Crystal record: Li2MnAs2O7 (C2/c)

The starting structure is that of Li2CuP2O7 (C2/c), with Cu replaced by Mn, and P replaced by As.

VASP relaxed the atoms and the lattice in PBE+U, with PBE PAW potentials (Li_sv, O, Mn_pv, As), a 520 eV cutoff, Gaussian smearing of 0.05 eV, U = 3.9 eV on Mn d and 5×5×3 k-points along the computed cell's own vectors. r2SCAN was run once at that geometry, with no U, from the same starting spins. The spins are collinear and spin–orbit coupling is left out, so no moment has an orbital part. An atom's moment is the part within a sphere round it, so the atoms' moments needn't add up to the cell's. In a test, such moments on V to Ni lay typically 0.2 to 0.4 μB from measured ordered moments. In a test, a search of spin orders like the one below ended with antiparallel spins for three in four known antiferromagnets, and with parallel ones for seven in eight ferromagnets.

Computing times, on virtual CPUs of a shared Intel Xeon server
Method | k-points | Work | Runs | Total CPU time
PBE+U (VASP) | 5×5×3 | 1 cell of 24 atoms, relaxed | 5 | 3.7 h
r2SCAN (VASP) | 5×5×3 | 1 cell of 24 atoms, fixed geometry | 1 | 2.8 h
A total includes any relaxation, mostly from another method's geometry, and further runs for band edges, spin states, other properties or references, whose cells and meshes can differ.

The PBE+U formation energy is against the pure elements, each relaxed by the same method but with no U on Mn. It includes the fitted corrections of Wang et al. (2021) that the Materials Project uses: −0.687 eV for each O and −1.668 eV for each Mn. In a test on known compounds, such values lay typically 0.05 eV per atom from measured enthalpies, and over 0.18 in one case of ten. It doesn't show whether the crystal is stable against other compounds.

The crystal is monoclinic (C2/c). Its 24-atom cell in extended XYZ format, in Å:
24
Lattice="8.0813 -2.5823 0.188 8.0813 2.5823 0.188 -3.7662 0 8.4281" pbc="T T T"
Li 9.53 -0.691 8.389
Li 0.984 -0.691 4.629
Li 11.413 0.691 4.175
Li 2.867 0.691 0.415
O 7.347 1.342 5.624
O 5.05 -1.342 3.18
O 6.184 1.797 8.136
O 4.329 1.797 4.882
O 9.23 -1.342 1.41
O 8.067 -1.797 3.922
O 9.631 0.556 3.483
O 4.649 0.556 1.107
O 2.766 -0.556 5.321
O 7.748 -0.556 7.697
O 7.14 0.329 2.295
O 5.257 -0.329 6.509
O 6.212 -1.797 0.668
O 3.167 1.342 7.394
Mn -1.883 0 4.214
Mn 0 0 0
As 3.778 0.605 5.978
As 6.736 0.605 7.04
As 5.661 -0.605 1.764
As 8.619 -0.605 2.826

Spin moments in μB, in the same order of atoms:
PBE+U: 0.00 0.00 0.00 0.00 0.01 0.01 −0.01 0.01 −0.01 0.01 0.00 0.00 0.00 0.00 0.00 0.00 −0.01 −0.01 4.61 −4.61 0.00 0.00 0.00 0.00
r2SCAN: 0.00 0.00 0.00 0.00 0.02 0.02 −0.02 0.02 −0.02 0.02 0.00 0.00 0.00 0.00 0.00 0.00 −0.02 −0.02 4.53 −4.53 0.00 0.00 0.00 0.00

Property | Method and value
Net spin moment of the 24-atom cell | PBE+U gives 0.00 μB, r2SCAN gives 0.00 μB
Formation energy | PBE+U gives −2.022 eV/atom
Volume | PBE+U gives 14.81 Å³ per atom

In PBE+U the state given has antiparallel spins that cancel, and a gap at the computed k-points. Its spins started with sizes of 5 μB on Mn. The crystal was first relaxed from a start with parallel spins, and one other pattern of signs was then tried at that geometry. That lay 3 meV per atom of Mn below the first state, so it was relaxed in its turn and is the one given. The first had parallel spins, with a net moment of 10.00 μB for this cell. So small a difference leaves the true order open. The relaxation kept the symmetry of the atoms and their starting spins. Any distortions of under 0.02 Å were then averaged out.